Relaxed structures from a DFT study of As on O's site in ZrO2 (Pca21)

They can include metastable forms and reference structures, such as a clean host or a free molecule. Learned potentials proposed many of the starting structures, and made any amorphous part.

A periodic cell (AsO63Zr32, charge +2, atomic moments summing to 0.8 μB), relaxed in r2SCAN:
96
Lattice="10.5722 0 0 5.2861 -10.1442 0 5.2861 0 -10.1948" pbc="T T T"
O 9.257 -4.746 -8.955
O 6.745 -0.12 -8.98
O 14.737 -10 -8.908
O 11.936 -5.28 -8.912
O 17.229 -5.263 -8.932
O 14.596 -4.871 -8.922
O 12.095 -0.155 -8.928
O 20.098 -9.609 -8.821
O 16.547 -7.94 -8.363
O 13.838 -7.304 -8.385
O 5.967 -2.868 -8.383
O 11.296 -2.901 -8.411
O 13.941 -2.086 -8.395
O 8.606 -7.142 -8.256
O 8.612 -2.125 -8.303
As 10.661 -8.384 -7.97
Zr 7.689 -3.836 -7.671
Zr 13.078 -3.85 -7.665
Zr 13.246 -9.093 -7.612
Zr 18.234 -8.916 -7.583
Zr 15.662 -6.238 -7.649
Zr 10.308 -5.877 -7.591
Zr 5.159 -1.212 -7.59
Zr 10.467 -1.231 -7.626
O 9.107 -9.997 -6.351
O 6.49 -5.271 -6.389
O 11.8 -5.181 -6.358
O 14.416 -4.891 -6.376
O 9.13 -4.756 -6.357
O 11.774 -0.149 -6.377
O 14.499 -9.989 -6.324
O 6.618 -0.325 -6.341
O 12.537 -7.972 -5.887
O 12.504 -2.837 -5.877
O 7.211 -7.957 -5.751
O 15.146 -7.273 -5.836
O 7.219 -2.933 -5.79
O 4.589 -2.213 -5.847
O 9.899 -2.174 -5.782
O 9.892 -7.109 -5.704
Zr 10.759 -8.949 -5.17
Zr 16.005 -8.958 -5.051
Zr 13.367 -6.269 -5.107
Zr 8.098 -6.244 -5.096
Zr 5.444 -3.913 -5.093
Zr 8.097 -1.237 -5.074
Zr 13.374 -1.186 -5.094
Zr 10.757 -3.853 -5.04
O 11.999 -0.195 -3.856
O 14.627 -9.979 -3.801
O 9.375 -9.946 -3.841
O 6.688 -5.298 -3.825
O 12.011 -5.255 -3.819
O 9.346 -4.873 -3.816
O 14.632 -4.899 -3.827
O 6.703 -0.183 -3.833
O 11.302 -7.95 -3.313
O 13.939 -7.287 -3.309
O 8.622 -7.241 -3.254
O 6.004 -2.903 -3.272
O 11.317 -2.893 -3.255
O 3.369 -2.193 -3.284
O 5.967 -8.033 -3.161
O 8.646 -2.22 -3.246
Zr 7.837 -8.987 -2.605
Zr 13.039 -8.968 -2.577
Zr 5.116 -6.267 -2.567
Zr 10.415 -6.272 -2.574
Zr 7.768 -3.936 -2.578
Zr 5.141 -1.181 -2.584
Zr 10.408 -1.22 -2.58
Zr 13.085 -3.898 -2.546
O 1.301 -0.279 -1.361
O 9.179 -9.952 -1.271
O 14.444 -9.984 -1.266
O 6.52 -5.281 -1.281
O 11.806 -5.276 -1.288
O 3.878 -4.91 -1.282
O 9.16 -4.881 -1.274
O 6.519 -0.205 -1.283
O 7.243 -7.97 -0.75
O 12.515 -7.955 -0.732
O 4.554 -7.259 -0.732
O 9.873 -7.259 -0.722
O 1.96 -2.922 -0.685
O 7.223 -2.904 -0.742
O 4.588 -2.199 -0.741
O 9.882 -2.174 -0.711
Zr 5.509 -8.989 -0.319
Zr 5.447 -3.899 -0.062
Zr 8.062 -1.25 -0.059
Zr 10.76 -8.965 -0.024
Zr 8.095 -6.266 -0.019
Zr 13.344 -6.247 -0.016
Zr 10.73 -3.91 -0.039
Zr 2.841 -1.21 -0.016

A periodic cell (AsO63Zr32, charge +1), relaxed in r2SCAN:
96
Lattice="10.5722 0 0 5.2861 -10.1442 0 5.2861 0 -10.1948" pbc="T T T"
Zr 15.96 -3.929 -10.189
O 19.91 -9.886 -8.983
O 6.66 -0.312 -9.014
O 14.681 -10 -8.942
O 17.236 -5.264 -8.896
O 11.932 -5.154 -8.926
O 14.576 -5.041 -8.888
O 9.199 -4.658 -8.947
O 12.002 -0.166 -8.935
O 16.47 -7.938 -8.372
O 13.291 -7.456 -8.405
O 13.883 -2.175 -8.398
O 8.662 -7.154 -8.323
O 5.88 -2.921 -8.337
O 11.225 -2.904 -8.347
As 11.345 -7.835 -8.249
O 8.55 -2.045 -8.226
Zr 18.322 -8.906 -7.687
Zr 5.074 -1.141 -7.707
Zr 13.165 -9.369 -7.596
Zr 15.74 -6.206 -7.577
Zr 10.22 -5.775 -7.558
Zr 13.056 -3.871 -7.628
Zr 7.641 -3.776 -7.649
Zr 10.477 -1.212 -7.624
O 9.178 -9.896 -6.438
O 6.458 -5.224 -6.352
O 14.4 -4.889 -6.355
O 6.55 -0.32 -6.381
O 11.843 -0.154 -6.407
O 14.538 -10.028 -6.299
O 11.765 -5.188 -6.324
O 9.029 -4.729 -6.267
O 7.204 -7.92 -5.854
O 15.127 -7.272 -5.865
O 4.549 -2.172 -5.862
O 7.173 -2.892 -5.756
O 12.494 -2.842 -5.827
O 9.853 -7.123 -5.715
O 9.899 -2.178 -5.749
O 12.622 -8.097 -5.632
Zr 10.762 -8.878 -5.184
Zr 16.028 -8.963 -5.11
Zr 8.066 -6.256 -5.053
Zr 13.348 -6.291 -5.084
Zr 5.393 -3.851 -5.067
Zr 13.398 -1.149 -5.141
Zr 10.742 -3.845 -4.992
Zr 8.09 -1.238 -5.046
O 9.352 -9.932 -3.884
O 11.976 -0.202 -3.879
O 14.62 -9.957 -3.819
O 6.679 -5.254 -3.807
O 11.999 -5.268 -3.782
O 9.346 -4.88 -3.762
O 14.617 -4.897 -3.812
O 6.681 -0.199 -3.835
O 5.976 -7.976 -3.308
O 13.909 -7.256 -3.273
O 3.34 -2.187 -3.289
O 8.631 -2.222 -3.259
O 11.233 -7.966 -3.249
O 8.594 -7.236 -3.235
O 5.968 -2.885 -3.244
O 11.293 -2.903 -3.211
Zr 7.778 -8.987 -2.62
Zr 13.016 -8.956 -2.603
Zr 5.093 -6.283 -2.566
Zr 10.385 -1.205 -2.589
Zr 5.111 -1.149 -2.596
Zr 10.383 -6.27 -2.523
Zr 7.744 -3.913 -2.546
Zr 13.065 -3.897 -2.528
O 1.26 -0.275 -1.374
O 14.393 -10.006 -1.341
O 9.144 -9.949 -1.306
O 6.481 -5.285 -1.272
O 3.862 -4.908 -1.265
O 6.49 -0.192 -1.293
O 11.763 -5.276 -1.248
O 9.106 -4.879 -1.238
O 7.157 -7.985 -0.845
O 4.499 -7.31 -0.802
O 12.471 -7.948 -0.719
O 9.781 -7.267 -0.668
O 1.929 -2.942 -0.655
O 7.196 -2.883 -0.728
O 4.56 -2.18 -0.734
O 9.862 -2.189 -0.711
Zr 5.417 -9.052 -0.245
Zr 5.437 -3.865 -0.052
Zr 2.806 -1.22 -0.057
Zr 10.721 -8.962 -0.038
Zr 7.973 -6.279 -0.047
Zr 13.349 -6.253 -0.005
Zr 8.063 -1.181 -0.037

A periodic cell (AsO63Zr32, charge +1), relaxed in r2SCAN:
96
Lattice="10.5722 0 0 5.2861 -10.1442 0 5.2861 0 -10.1948" pbc="T T T"
O 19.841 -10.007 -9.053
O 9.231 -4.774 -8.982
O 11.949 -0.263 -8.954
O 6.716 -0.139 -8.991
O 14.665 -9.971 -8.934
O 17.269 -5.31 -8.921
O 12.009 -5.213 -8.919
O 14.641 -4.913 -8.92
O 16.615 -7.957 -8.393
O 13.828 -7.314 -8.363
O 5.949 -2.864 -8.404
O 13.902 -2.175 -8.41
O 11.21 -2.988 -8.307
O 8.593 -2.127 -8.319
O 8.864 -7.336 -8.237
As 10.656 -8.052 -8.105
Zr 18.26 -9.053 -7.671
Zr 15.683 -6.265 -7.655
Zr 7.663 -3.833 -7.681
Zr 10.421 -1.237 -7.663
Zr 5.117 -1.125 -7.702
Zr 13.177 -9.097 -7.606
Zr 13.118 -3.846 -7.643
Zr 10.394 -5.689 -7.547
O 9.136 -9.976 -6.405
O 14.492 -9.984 -6.389
O 6.48 -5.258 -6.393
O 14.438 -4.899 -6.376
O 6.576 -0.28 -6.397
O 11.801 -0.181 -6.414
O 11.848 -5.149 -6.289
O 9.077 -4.715 -6.313
O 4.576 -2.199 -5.886
O 7.246 -7.965 -5.838
O 12.593 -8.019 -5.784
O 15.165 -7.269 -5.839
O 7.196 -2.898 -5.813
O 12.511 -2.835 -5.823
O 9.897 -2.139 -5.759
O 9.911 -7.048 -5.617
Zr 10.744 -8.886 -5.213
Zr 16.038 -8.959 -5.109
Zr 8.086 -6.251 -5.099
Zr 13.382 -6.259 -5.091
Zr 5.438 -3.879 -5.111
Zr 8.069 -1.208 -5.108
Zr 13.403 -1.179 -5.117
Zr 10.746 -3.812 -5.003
O 9.36 -9.918 -3.871
O 14.613 -9.949 -3.877
O 6.683 -0.179 -3.864
O 11.989 -0.195 -3.878
O 6.698 -5.265 -3.826
O 12.01 -5.252 -3.795
O 9.345 -4.854 -3.789
O 14.639 -4.886 -3.832
O 5.98 -8.001 -3.261
O 11.274 -7.952 -3.289
O 13.926 -7.254 -3.291
O 5.992 -2.884 -3.273
O 3.365 -2.179 -3.289
O 8.628 -2.204 -3.283
O 8.592 -7.228 -3.226
O 11.307 -2.891 -3.227
Zr 7.799 -8.98 -2.603
Zr 13.023 -8.952 -2.623
Zr 5.129 -6.269 -2.58
Zr 10.395 -6.266 -2.577
Zr 7.762 -3.915 -2.56
Zr 5.13 -1.157 -2.607
Zr 10.387 -1.188 -2.628
Zr 13.083 -3.888 -2.549
O 14.424 -9.998 -1.387
O 1.278 -0.296 -1.37
O 9.165 -9.954 -1.298
O 6.501 -5.291 -1.277
O 11.806 -5.29 -1.277
O 3.879 -4.904 -1.299
O 9.141 -4.897 -1.261
O 6.514 -0.191 -1.313
O 7.191 -7.991 -0.751
O 4.527 -7.283 -0.787
O 9.865 -2.2 -0.764
O 12.517 -7.974 -0.718
O 9.852 -7.271 -0.716
O 1.964 -2.938 -0.681
O 7.209 -2.916 -0.723
O 4.587 -2.181 -0.734
Zr 5.416 -9.053 -0.278
Zr 13.363 -6.24 -0.064
Zr 5.454 -3.877 -0.061
Zr 8.08 -1.196 -0.075
Zr 10.736 -8.975 -0.044
Zr 8.068 -6.289 -0.014
Zr 10.714 -3.904 -0.039
Zr 2.811 -1.197 -0.034

A periodic cell (AsO127Zr64, charge -1), relaxed in r2SCAN:
192
Lattice="0 10.1442 10.1948 0 10.1442 -10.1948 -10.5722 10.1442 0" pbc="T T T"
O -9.084 20.038 -8.981
O -3.935 15.058 -8.95
O -6.527 15.418 -8.925
O -7.198 18.094 -8.357
O -2.133 13.251 -8.299
Zr -0.133 9.034 -7.677
Zr -2.75 11.381 -7.677
Zr -5.45 14.038 -7.664
Zr -8.098 16.411 -7.649
O -1.451 10.28 -6.379
O -4.076 15.042 -6.378
O -6.708 15.389 -6.378
O -9.225 19.933 -6.345
O -0.688 7.952 -5.829
O -3.3 12.323 -5.802
O -5.977 13.034 -5.813
O -8.593 17.329 -5.758
O -3.388 17.444 -5.846
O -5.994 18.065 -5.825
O -8.475 22.368 -5.617
O -0.667 13.221 -5.526
Zr -10.36 21.517 -5.188
Zr -2.473 8.958 -5.118
Zr -5.103 11.332 -5.124
Zr -7.768 14.038 -5.111
Zr -2.486 14.04 -5.059
Zr -10.407 16.411 -5.11
Zr -5.129 16.385 -5.094
Zr -7.758 19.07 -5.077
O -1.219 10.378 -3.859
O -1.216 5.259 -3.828
O -3.861 9.953 -3.835
O -6.496 10.338 -3.837
O -9.155 15.007 -3.814
O -3.876 15.043 -3.807
O -6.515 15.402 -3.813
O -1.226 15.451 -3.778
O -9.164 20.095 -3.826
O -3.856 20.104 -3.824
O -6.5 20.473 -3.803
O -9.134 25.183 -3.799
O -1.926 7.971 -3.274
O -4.585 12.329 -3.274
O -7.227 13.023 -3.277
O -9.871 17.398 -3.252
O -4.582 17.411 -3.27
O -1.943 18.094 -3.297
O -1.997 13.087 -3.166
O -7.225 18.095 -3.229
O -9.871 22.467 -3.226
O -7.21 23.201 -3.218
Zr -0.169 3.881 -2.556
Zr -2.788 6.262 -2.562
Zr -5.437 8.965 -2.574
Zr -0.158 9.001 -2.599
Zr -8.081 11.313 -2.58
Zr -2.794 11.327 -2.57
Zr -0.169 14.027 -2.564
Zr -8.101 16.383 -2.554
Zr -8.104 21.474 -2.581
Zr -5.459 14.022 -2.548
Zr -2.81 16.396 -2.538
Zr -5.449 19.105 -2.542
O -1.409 5.26 -1.285
O -4.052 9.951 -1.286
O -6.693 10.343 -1.28
O -1.414 10.339 -1.295
O -9.359 15.016 -1.264
O -4.083 15.006 -1.268
O -6.731 15.386 -1.26
O -1.43 15.406 -1.253
O -9.344 20.096 -1.284
O -4.073 20.101 -1.274
O -6.71 20.488 -1.27
O -9.362 25.173 -1.267
O -5.973 7.949 -0.76
O -0.713 18.084 -0.764
O -0.746 2.854 -0.748
O -3.337 7.258 -0.726
O -0.698 7.982 -0.723
O -8.66 12.316 -0.745
O -3.347 12.317 -0.706
O -6.012 13.021 -0.717
O -0.695 13.037 -0.701
O -8.63 17.401 -0.714
O -3.367 17.364 -0.72
O -5.989 18.1 -0.71
O -8.618 22.467 -0.71
O -3.349 22.474 -0.713
O -5.972 23.195 -0.694
O -8.616 27.521 -0.704
Zr -10.439 11.248 -0.166
Zr -2.502 3.902 0.002
Zr -5.139 6.241 -0.031
Zr -7.742 8.939 -0.025
Zr -2.473 8.966 -0.016
Zr -5.103 11.328 -0.019
Zr -7.796 14.004 0.016
Zr -2.476 14.031 -0.012
Zr -10.402 16.432 -0.039
Zr -5.137 16.382 -0.002
Zr -7.761 19.117 -0.017
Zr -2.51 19.085 -0.019
Zr -10.399 21.477 -0.023
Zr -5.126 21.476 0.004
Zr -7.776 24.179 -0.006
Zr -10.416 26.556 0.005
O -1.297 20.377 1.14
O -1.309 5.413 1.235
O -3.842 9.962 1.268
O -6.439 10.285 1.27
O -1.208 10.347 1.255
O -3.866 15.025 1.274
O -9.178 15.058 1.292
O -6.52 15.389 1.284
O -1.216 15.398 1.276
O -9.148 20.096 1.263
O -3.867 20.107 1.27
O -6.513 20.476 1.271
O -9.152 25.171 1.28
O -4.586 7.273 1.784
O -4.582 12.328 1.829
O -7.22 12.995 1.826
O -1.939 13.037 1.832
O -9.883 17.399 1.846
O -4.584 17.403 1.818
O -7.222 18.11 1.827
O -1.923 18.073 1.806
O -9.863 22.471 1.826
O -7.228 23.181 1.829
O -9.862 27.562 1.846
O -1.962 8.012 1.865
O -4.603 22.452 1.853
As -10.237 12.079 2.268
Zr -2.871 6.296 2.52
Zr -0.161 8.974 2.533
Zr -2.793 11.333 2.531
Zr -5.445 14.032 2.546
Zr -0.155 14.037 2.537
Zr -2.791 16.407 2.531
Zr -5.423 19.123 2.532
Zr -8.089 21.472 2.531
Zr -0.257 4.254 2.626
Zr -5.408 8.939 2.56
Zr -7.898 11.226 2.585
Zr -8.074 16.424 2.555
O -4.033 9.962 3.821
O -1.407 10.351 3.804
O -4.065 15.024 3.821
O -6.708 15.398 3.829
O -1.423 15.404 3.818
O -9.341 20.111 3.801
O -4.055 20.12 3.806
O -6.696 20.484 3.812
O -9.357 25.157 3.825
O -1.481 5.391 3.884
O -6.608 10.282 3.88
O -9.341 15.092 3.872
O -0.681 8.001 4.409
O -3.338 12.33 4.378
O -5.967 13.028 4.375
O -0.698 13.035 4.376
O -8.626 17.433 4.38
O -3.346 17.401 4.361
O -5.977 18.104 4.364
O -8.624 22.475 4.374
Zr -2.475 8.973 5.07
Zr -5.101 11.325 5.101
Zr -7.757 14.021 5.127
Zr -2.476 14.041 5.08
Zr -5.115 16.399 5.082
Zr -7.75 19.12 5.078
Zr -10.405 21.474 5.074
Zr -10.405 16.448 5.157
O -1.226 10.342 6.343
O -9.146 20.102 6.335
O -3.853 15.031 6.368
O -6.489 15.406 6.374
O -4.58 12.331 6.931
O -1.941 13.03 6.91
O -9.843 17.409 6.942
O -4.564 17.408 6.91
O -7.214 18.102 6.916
O -9.874 22.454 6.933
Zr -0.182 8.956 7.6
Zr -2.81 11.338 7.63
Zr -5.439 14.035 7.646
Zr -8.075 16.398 7.654
O -1.442 10.29 8.852
O -4.056 15.038 8.907
O -6.702 15.401 8.918
O -9.316 20.031 8.85

A periodic cell (AsO127Zr64, charge +1), relaxed in r2SCAN:
192
Lattice="0 10.1442 10.1948 0 10.1442 -10.1948 -10.5722 10.1442 0" pbc="T T T"
O -9.104 20.012 -9.001
O -3.929 15.048 -8.946
O -6.529 15.421 -8.93
O -1.007 10.754 -8.78
O -7.209 18.1 -8.351
O -2.095 13.246 -8.27
As -10.341 22.122 -7.979
Zr -5.469 14.06 -7.657
Zr -8.086 16.4 -7.651
Zr -0.092 8.949 -7.612
Zr -2.853 11.426 -7.6
O -1.439 10.315 -6.355
O -4.081 15.05 -6.373
O -6.71 15.398 -6.374
O -9.219 19.94 -6.332
O -0.685 7.953 -5.83
O -3.353 12.345 -5.77
O -5.996 13.035 -5.823
O -8.602 17.337 -5.768
O -3.389 17.45 -5.84
O -5.991 18.072 -5.82
O -8.572 22.439 -5.824
O -0.71 13.199 -5.594
Zr -10.379 21.513 -5.166
Zr -2.475 8.977 -5.101
Zr -5.14 11.343 -5.093
Zr -7.77 14.037 -5.11
Zr -2.498 14.056 -5.055
Zr -10.401 16.393 -5.102
Zr -5.133 16.391 -5.086
Zr -7.744 19.056 -5.057
O -1.221 5.266 -3.828
O -3.86 9.961 -3.829
O -6.5 10.319 -3.835
O -1.211 10.373 -3.836
O -9.161 15.005 -3.815
O -3.888 15.035 -3.801
O -6.521 15.404 -3.809
O -1.232 15.441 -3.79
O -9.153 20.118 -3.826
O -3.849 20.11 -3.81
O -6.493 20.468 -3.804
O -9.135 25.187 -3.814
O -1.923 7.97 -3.284
O -7.217 13.021 -3.289
O -9.863 17.405 -3.26
O -4.575 17.411 -3.27
O -1.941 18.094 -3.272
O -9.852 22.491 -3.286
O -7.207 23.17 -3.276
O -4.598 12.324 -3.247
O -1.986 13.08 -3.186
O -7.219 18.092 -3.225
Zr -0.17 3.892 -2.567
Zr -2.79 6.265 -2.565
Zr -5.427 8.957 -2.57
Zr -0.154 8.995 -2.579
Zr -8.046 11.297 -2.619
Zr -2.795 11.33 -2.555
Zr -0.165 14.025 -2.561
Zr -2.81 16.384 -2.558
Zr -8.091 21.467 -2.56
Zr -5.462 14.027 -2.536
Zr -8.103 16.384 -2.55
Zr -5.443 19.106 -2.538
O -1.41 5.259 -1.283
O -4.049 9.95 -1.278
O -6.683 10.342 -1.284
O -1.414 10.343 -1.279
O -9.353 15.015 -1.263
O -4.078 15.035 -1.262
O -6.727 15.396 -1.255
O -1.427 15.422 -1.256
O -9.345 20.098 -1.276
O -4.069 20.101 -1.264
O -6.705 20.482 -1.26
O -9.353 25.166 -1.278
O -0.736 2.87 -0.752
O -5.973 7.936 -0.768
O -8.618 12.32 -0.771
O -3.339 7.258 -0.73
O -0.705 7.975 -0.726
O -3.35 12.332 -0.705
O -6.007 13.037 -0.699
O -0.697 13.043 -0.706
O -8.629 17.397 -0.707
O -3.366 17.398 -0.739
O -5.983 18.095 -0.71
O -0.697 18.11 -0.715
O -8.63 22.475 -0.727
O -3.346 22.489 -0.713
O -5.983 23.178 -0.72
O -8.616 27.513 -0.704
Zr -10.343 11.296 -0.29
Zr -2.507 3.913 -0.009
Zr -5.131 6.232 -0.041
Zr -7.722 8.919 -0.037
Zr -2.475 8.969 -0.008
Zr -5.101 11.33 -0.021
Zr -7.79 14.017 0.013
Zr -2.481 14.041 -0.005
Zr -10.404 16.431 -0.042
Zr -5.154 16.376 0.006
Zr -2.526 19.034 -0.038
Zr -7.755 19.109 -0.006
Zr -10.402 21.479 -0.009
Zr -5.116 21.482 0
Zr -7.776 24.174 -0.007
Zr -10.403 26.534 -0.011
O -1.322 5.419 1.242
O -3.84 9.972 1.276
O -6.437 10.274 1.266
O -1.204 10.35 1.273
O -9.218 15.013 1.302
O -3.866 15.051 1.279
O -6.532 15.37 1.289
O -1.23 15.441 1.282
O -9.13 20.106 1.271
O -3.754 20.165 1.272
O -6.471 20.462 1.28
O -9.16 25.171 1.272
O -4.594 7.271 1.777
O -4.604 12.334 1.83
O -7.322 12.963 1.833
O -1.945 13.051 1.83
O -9.883 17.399 1.837
O -4.538 17.45 1.779
O -7.209 18.09 1.828
O -1.896 18.221 1.803
O -9.865 22.481 1.832
O -7.232 23.18 1.822
O -1.962 8.015 1.87
O -4.617 22.478 1.852
O -9.869 27.533 1.861
Zr -2.886 6.315 2.522
Zr -0.161 8.977 2.543
Zr -2.796 11.34 2.538
Zr -0.163 14.043 2.538
Zr -2.793 16.436 2.532
Zr -8.091 21.478 2.546
Zr -0.319 4.252 2.623
Zr -5.398 8.937 2.563
Zr -7.918 11.139 2.551
Zr -5.461 14.018 2.56
Zr -8.098 16.415 2.552
Zr -5.425 19.117 2.55
O -4.04 9.971 3.831
O -1.418 10.359 3.828
O -4.073 15.055 3.797
O -6.733 15.391 3.827
O -1.429 15.42 3.817
O -9.355 20.116 3.804
O -4.08 20.143 3.819
O -6.712 20.481 3.82
O -9.355 25.157 3.823
O -1.485 5.402 3.877
O -6.624 10.288 3.872
O -9.379 15.085 3.858
O -3.347 17.433 4.336
O -5.983 18.096 4.347
O -0.687 8.007 4.419
O -3.351 12.349 4.366
O -5.981 13.028 4.375
O -0.699 13.045 4.381
O -8.636 17.422 4.37
O -8.635 22.47 4.394
Zr -2.482 8.978 5.086
Zr -5.1 11.332 5.112
Zr -7.778 14.017 5.101
Zr -2.479 14.046 5.077
Zr -5.122 16.399 5.083
Zr -7.761 19.108 5.07
Zr -10.414 21.474 5.087
Zr -10.408 16.45 5.151
O -9.148 20.094 6.321
O -1.222 10.341 6.388
O -3.856 15.034 6.356
O -6.493 15.402 6.368
O -4.563 12.329 6.934
O -1.935 13.029 6.905
O -9.846 17.403 6.947
O -4.558 17.408 6.897
O -7.212 18.096 6.908
O -9.877 22.432 6.977
Zr -0.179 8.934 7.605
Zr -2.803 11.343 7.649
Zr -5.443 14.03 7.63
Zr -8.065 16.391 7.643
O -9.284 20.024 8.815
O -4.054 15.029 8.898
O -6.7 15.389 8.911
O -1.43 10.297 8.952

A periodic cell (AsO127Zr64, charge +3), relaxed in r2SCAN:
192
Lattice="0 10.1442 10.1948 0 10.1442 -10.1948 -10.5722 10.1442 0" pbc="T T T"
O -1.222 10.418 -8.927
O -3.884 14.995 -8.91
O -6.518 15.438 -8.908
O -7.262 18.169 -8.312
O -1.757 12.984 -8.183
Zr -0.187 8.969 -7.601
Zr -2.937 11.239 -7.596
Zr -5.468 14.054 -7.643
Zr -8.093 16.419 -7.631
As -0.152 12.209 -7.52
O -4.075 15.053 -6.361
O -6.711 15.411 -6.366
O -1.523 10.245 -6.289
O -9.279 19.992 -6.319
O -0.583 13.114 -5.948
O -8.664 22.465 -5.868
O -0.707 7.94 -5.811
O -3.337 12.357 -5.814
O -5.99 13.044 -5.812
O -8.622 17.355 -5.763
O -3.4 17.457 -5.833
O -6 18.089 -5.814
Zr -5.144 11.36 -5.065
Zr -7.774 14.044 -5.103
Zr -2.517 14.073 -5.089
Zr -10.42 16.388 -5.089
Zr -5.136 16.405 -5.08
Zr -7.747 19.048 -5.062
Zr -2.521 8.912 -5.033
Zr -10.375 21.35 -5.016
O -1.229 5.262 -3.819
O -3.861 9.981 -3.796
O -1.208 10.307 -3.773
O -6.501 10.351 -3.79
O -9.161 15.009 -3.81
O -3.85 15.031 -3.82
O -6.511 15.405 -3.806
O -1.206 15.39 -3.818
O -9.146 20.097 -3.794
O -3.865 20.103 -3.806
O -6.502 20.471 -3.8
O -9.129 25.195 -3.785
O -1.895 13.002 -3.364
O -4.571 12.36 -3.258
O -7.23 13.031 -3.263
O -4.579 17.402 -3.255
O -1.924 18.084 -3.291
O -9.835 22.498 -3.32
O -7.207 23.168 -3.292
O -1.927 7.947 -3.234
O -9.872 17.394 -3.235
O -7.217 18.097 -3.234
Zr -0.161 3.896 -2.553
Zr -2.816 6.256 -2.554
Zr -8.094 16.39 -2.553
Zr -5.454 8.968 -2.527
Zr -0.157 8.953 -2.512
Zr -8.078 11.334 -2.55
Zr -2.798 11.347 -2.539
Zr -5.459 14.041 -2.532
Zr -0.145 14.042 -2.544
Zr -2.805 16.405 -2.541
Zr -5.438 19.108 -2.53
Zr -8.076 21.484 -2.534
O -1.414 5.259 -1.291
O -4.074 9.968 -1.254
O -1.437 10.342 -1.252
O -9.349 15.035 -1.268
O -4.076 15.044 -1.27
O -6.719 15.421 -1.255
O -1.422 15.415 -1.273
O -9.352 20.126 -1.261
O -4.059 20.122 -1.258
O -6.698 20.5 -1.261
O -9.352 25.19 -1.252
O -6.726 10.345 -1.234
O -0.726 13.026 -0.754
O -3.36 7.261 -0.706
O -6.018 7.966 -0.7
O -0.718 7.994 -0.68
O -8.696 12.334 -0.695
O -3.366 12.361 -0.73
O -6.029 13.037 -0.715
O -8.653 17.435 -0.71
O -3.358 17.416 -0.718
O -5.996 18.121 -0.695
O -0.718 18.126 -0.725
O -8.642 22.501 -0.733
O -3.335 22.488 -0.694
O -5.995 23.183 -0.718
O -8.618 27.556 -0.679
O -0.715 2.899 -0.648
Zr -10.443 11.247 -0.199
Zr -10.392 16.458 -0.067
Zr -2.504 3.929 -0.05
Zr -5.139 6.251 -0.023
Zr -7.771 8.972 0.04
Zr -2.506 8.988 0.014
Zr -5.12 11.344 -0.003
Zr -7.778 14.035 -0.01
Zr -2.483 14.054 0.001
Zr -5.139 16.405 0.008
Zr -7.767 19.148 -0.013
Zr -2.495 19.09 -0.005
Zr -10.423 21.487 0.007
Zr -5.131 21.487 0
Zr -7.781 24.188 0.02
Zr -10.41 26.567 -0.001
O -1.371 5.427 1.195
O -3.866 9.982 1.292
O -9.172 10.219 1.284
O -6.467 10.332 1.312
O -1.224 10.358 1.285
O -3.87 15.04 1.279
O -9.153 15.082 1.267
O -6.521 15.397 1.294
O -1.22 15.436 1.281
O -9.167 20.087 1.287
O -3.9 20.069 1.288
O -6.521 20.506 1.288
O -9.157 25.212 1.293
O -4.63 7.264 1.801
O -4.608 12.352 1.829
O -7.336 13.011 1.825
O -1.941 13.049 1.821
O -4.602 17.405 1.839
O -7.256 18.138 1.823
O -1.945 18.14 1.83
O -9.858 22.502 1.816
O -4.531 22.497 1.832
O -7.213 23.186 1.836
O -9.853 27.633 1.818
O -1.986 8.033 1.893
O -9.956 17.307 1.925
Zr -2.912 6.343 2.533
Zr -0.169 14.051 2.549
Zr -2.817 16.408 2.541
Zr -0.177 4.541 2.566
Zr -5.421 8.966 2.567
Zr -0.174 8.983 2.559
Zr -7.927 11.263 2.637
Zr -2.804 11.355 2.551
Zr -5.462 14.042 2.555
Zr -8.04 16.466 2.583
Zr -5.478 19.106 2.551
Zr -8.109 21.481 2.556
O -4.065 9.983 3.838
O -1.428 10.362 3.823
O -4.089 15.031 3.823
O -6.723 15.398 3.847
O -1.441 15.412 3.825
O -9.366 20.134 3.826
O -4.121 20.118 3.847
O -6.724 20.498 3.843
O -9.362 25.18 3.827
O -1.472 5.429 3.871
O -6.656 10.306 3.871
O -9.325 15.162 3.9
O -6.041 12.996 4.346
O -0.691 8.033 4.439
O -3.362 12.35 4.389
O -0.713 13.046 4.388
O -3.365 17.397 4.373
O -8.634 17.473 4.396
O -6.013 18.093 4.357
O -8.645 22.493 4.395
Zr -2.493 8.993 5.084
Zr -5.112 11.34 5.123
Zr -7.778 14.038 5.117
Zr -2.486 14.049 5.096
Zr -5.138 16.405 5.098
Zr -7.762 19.146 5.11
Zr -10.421 21.489 5.096
Zr -10.397 16.518 5.202
O -1.245 10.353 6.369
O -3.876 15.036 6.376
O -6.506 15.404 6.383
O -9.157 20.115 6.374
O -4.577 12.342 6.938
O -4.571 17.427 6.92
O -7.214 18.112 6.934
O -1.941 13.048 6.951
O -9.845 17.415 6.986
O -9.893 22.447 6.989
Zr -0.19 8.967 7.604
Zr -2.824 11.347 7.632
Zr -5.455 14.039 7.644
Zr -8.06 16.413 7.677
O -1.419 10.33 8.891
O -4.046 15.019 8.923
O -6.695 15.404 8.934
O -9.34 20.045 8.895
